Relaxed structures: Ba2YbReO6

In Ba2YbReO6, one O atom in 24 was replaced by N, Cl or As. All runs used one cell of 40 atoms, in which the atoms and the lattice relaxed.

N substituting for O in Ba2YbReO6 (Fm-3m), 1 in 24, relaxed in r2SCAN:
{"group": "P4mm", "cell": {"a": 8.335, "c": 8.359}, "sites": [["Ba", "4d", 0.2478, 0.2478, 0.7507], ["Ba", "4d", 0.2537, 0.2537, 0.2528], ["N", "1b", 0.5, 0.5, 0.7272], ["O", "1a", 0, 0, 0.2695], ["O", "1a", 0, 0, 0.7329], ["O", "1b", 0.5, 0.5, 0.2657], ["O", "2c", 0, 0.5, 0.2306], ["O", "2c", 0, 0.5, 0.7674], ["O", "4e", 0, 0.232, 0.501], ["O", "4e", 0, 0.2678, 0.9992], ["O", "4f", 0.2315, 0.5, 0.9979], ["O", "4f", 0.2665, 0.5, 0.4951], ["Re", "1a", 0, 0, 0.4999], ["Re", "1b", 0.5, 0.5, 0.516], ["Re", "2c", 0, 0.5, 0.9993], ["Yb", "1a", 0, 0, 0.003], ["Yb", "1b", 0.5, 0.5, 0.0054], ["Yb", "2c", 0, 0.5, 0.4992]]}

N substituting for O in Ba2YbReO6 (Fm-3m), 1 in 24, relaxed in PBEsol:
{"group": "P4mm", "cell": {"a": 8.28, "c": 8.304}, "sites": [["Ba", "4d", 0.2487, 0.2487, 0.7506], ["Ba", "4d", 0.2535, 0.2535, 0.2528], ["N", "1b", 0.5, 0.5, 0.7294], ["O", "1a", 0, 0, 0.2684], ["O", "1a", 0, 0, 0.7335], ["O", "1b", 0.5, 0.5, 0.2657], ["O", "2c", 0, 0.5, 0.2316], ["O", "2c", 0, 0.5, 0.7665], ["O", "4e", 0, 0.233, 0.5009], ["O", "4e", 0, 0.267, 0.9991], ["O", "4f", 0.2325, 0.5, 0.9984], ["O", "4f", 0.2658, 0.5, 0.4952], ["Re", "1a", 0, 0, 0.5001], ["Re", "1b", 0.5, 0.5, 0.5146], ["Re", "2c", 0, 0.5, 0.9993], ["Yb", "1a", 0, 0, 0.0024], ["Yb", "1b", 0.5, 0.5, 0.0046], ["Yb", "2c", 0, 0.5, 0.4992]]}

Cl substituting for O in Ba2YbReO6 (Fm-3m), 1 in 24, relaxed in r2SCAN:
{"group": "P4mm", "cell": {"a": 8.337, "c": 8.588}, "sites": [["Ba", "4d", 0.2376, 0.2376, 0.7552], ["Ba", "4d", 0.2468, 0.2468, 0.2519], ["Cl", "1b", 0.5, 0.5, 0.7397], ["O", "1a", 0, 0, 0.2715], ["O", "1a", 0, 0, 0.736], ["O", "1b", 0.5, 0.5, 0.2573], ["O", "2c", 0, 0.5, 0.2296], ["O", "2c", 0, 0.5, 0.7704], ["O", "4e", 0, 0.2322, 0.5034], ["O", "4e", 0, 0.2666, 0.0001], ["O", "4f", 0.2312, 0.5, 0.003], ["O", "4f", 0.2671, 0.5, 0.4831], ["Re", "1a", 0, 0, 0.5012], ["Re", "1b", 0.5, 0.5, 0.4735], ["Re", "2c", 0, 0.5, 0.002], ["Yb", "1a", 0, 0, 0.0077], ["Yb", "1b", 0.5, 0.5, 0.0217], ["Yb", "2c", 0, 0.5, 0.5001]]}

Cl substituting for O in Ba2YbReO6 (Fm-3m), 1 in 24, relaxed in PBEsol:
{"group": "P4mm", "cell": {"a": 8.284, "c": 8.52}, "sites": [["Ba", "4d", 0.2376, 0.2376, 0.7561], ["Ba", "4d", 0.2469, 0.2469, 0.2524], ["Cl", "1b", 0.5, 0.5, 0.7386], ["O", "1a", 0, 0, 0.2716], ["O", "1a", 0, 0, 0.7371], ["O", "1b", 0.5, 0.5, 0.256], ["O", "2c", 0, 0.5, 0.2306], ["O", "2c", 0, 0.5, 0.7694], ["O", "4e", 0, 0.2332, 0.504], ["O", "4e", 0, 0.2658, 0], ["O", "4f", 0.2324, 0.5, 0.0025], ["O", "4f", 0.2663, 0.5, 0.4823], ["Re", "1a", 0, 0, 0.502], ["Re", "1b", 0.5, 0.5, 0.4727], ["Re", "2c", 0, 0.5, 0.0017], ["Yb", "1a", 0, 0, 0.0081], ["Yb", "1b", 0.5, 0.5, 0.02], ["Yb", "2c", 0, 0.5, 0.5005]]}

As substituting for O in Ba2YbReO6 (Fm-3m), 1 in 24, relaxed in r2SCAN:
{"group": "P4mm", "cell": {"a": 8.333, "c": 8.706}, "sites": [["As", "1b", 0.5, 0.5, 0.7379], ["Ba", "4d", 0.2362, 0.2362, 0.7579], ["Ba", "4d", 0.2497, 0.2497, 0.2538], ["O", "1a", 0, 0, 0.2753], ["O", "1a", 0, 0, 0.7335], ["O", "1b", 0.5, 0.5, 0.2568], ["O", "2c", 0, 0.5, 0.2286], ["O", "2c", 0, 0.5, 0.774], ["O", "4e", 0, 0.2314, 0.5048], ["O", "4e", 0, 0.267, 0.0004], ["O", "4f", 0.2282, 0.5, 0.0098], ["O", "4f", 0.2662, 0.5, 0.4658], ["Re", "1a", 0, 0, 0.502], ["Re", "1b", 0.5, 0.5, 0.4796], ["Re", "2c", 0, 0.5, 0.0039], ["Yb", "1a", 0, 0, 0.0121], ["Yb", "1b", 0.5, 0.5, 0.024], ["Yb", "2c", 0, 0.5, 0.4979]]}

As substituting for O in Ba2YbReO6 (Fm-3m), 1 in 24, relaxed in PBEsol:
{"group": "P4mm", "cell": {"a": 8.28, "c": 8.643}, "sites": [["As", "1b", 0.5, 0.5, 0.738], ["Ba", "4d", 0.2363, 0.2363, 0.7591], ["Ba", "4d", 0.2498, 0.2498, 0.2544], ["O", "1a", 0, 0, 0.2754], ["O", "1a", 0, 0, 0.7349], ["O", "1b", 0.5, 0.5, 0.2558], ["O", "2c", 0, 0.5, 0.229], ["O", "2c", 0, 0.5, 0.7727], ["O", "4e", 0, 0.2325, 0.5056], ["O", "4e", 0, 0.2662, 0.0001], ["O", "4f", 0.2299, 0.5, 0.0092], ["O", "4f", 0.265, 0.5, 0.4646], ["Re", "1a", 0, 0, 0.5031], ["Re", "1b", 0.5, 0.5, 0.478], ["Re", "2c", 0, 0.5, 0.0035], ["Yb", "1a", 0, 0, 0.0124], ["Yb", "1b", 0.5, 0.5, 0.0234], ["Yb", "2c", 0, 0.5, 0.4984]]}
